Mg3HfTi2Zr3Pd3 (Cmm2)

This crystal was built from MgHfZrPd (P4mm) by replacing 66.7% of the Hf by Ti in an ordered pattern.

How was it computed?
Structure relaxed by r2SCAN in a DFT program. Relaxed separately: the hybrid HSE06, PBEsol and the machine-learned potential PET-OMat-S.

Computing times, on virtual CPUs of a shared AMD EPYC server
Method | k-points | One run
r2SCAN | 7×7×4 | 2.6 min on 1 CPU
PBEsol | 7×7×4 | 1.8 min on 1 CPU
HSE06 | 7×7×4 | 2 min on 8 CPUs
PET-OMat-S | n/a | under 1 s on 1 CPU
One run is the wall time to compute the 12-atom cell from scratch, at fixed geometry with those k-points, plus any analysis of its bands, orbitals and charges, which differs between methods.

HSE06 tends to make a metal's bands too wide and its moments too large, so a GGA is often nearer to measurement. The density of states is a broadened average over interpolated bands, and can be 20% or more from the value at the Fermi level itself.

Where are the atoms?
The crystal is orthorhombic, Cmm2 (No. 35), with a = 4.523 Å, b = 13.588 Å, c = 7.440 Å. Its sites are Mg 4e (0, 0.1664, 0.004), 2b (0, 1/2, 0.999); Zr 4e (0, 0.3314, 0.691), 2a (0, 0, 0.695); Pd 4e (0, 0.3300, 0.223), 2a (0, 0, 0.215); Ti 4e (0, 0.1673, 0.426); Hf 2b (0, 1/2, 0.421).

What does the calculation predict?
Property | r2SCAN | HSE06 | PBEsol | PET-OMat-S
Formation energy (eV/atom) | −0.380 | −0.433 | −0.369 | −0.374
Volume per atom (Å³) | 19.05 | 19.04 | 18.60 | 19.39
Bulk modulus (GPa) | n/a | n/a | 94 | 77
Density of states within 0.4 eV of E_F (states/eV per atom) | 0.60 | 0.47 | 0.65 | n/a
Shear modulus (GPa) | n/a | n/a | 41 | 32
Debye temperature from elasticity (K) | n/a | n/a | 304 | 270

It has no band gap in r2SCAN. It has none in HSE06 either.

What is known of its stability?
At 0 K, r2SCAN finds no imaginary vibration at the zone centre. Its r2SCAN energy of mixing from MgHfZrPd and MgTiZrPd in the P4mm structure is +8 meV/atom.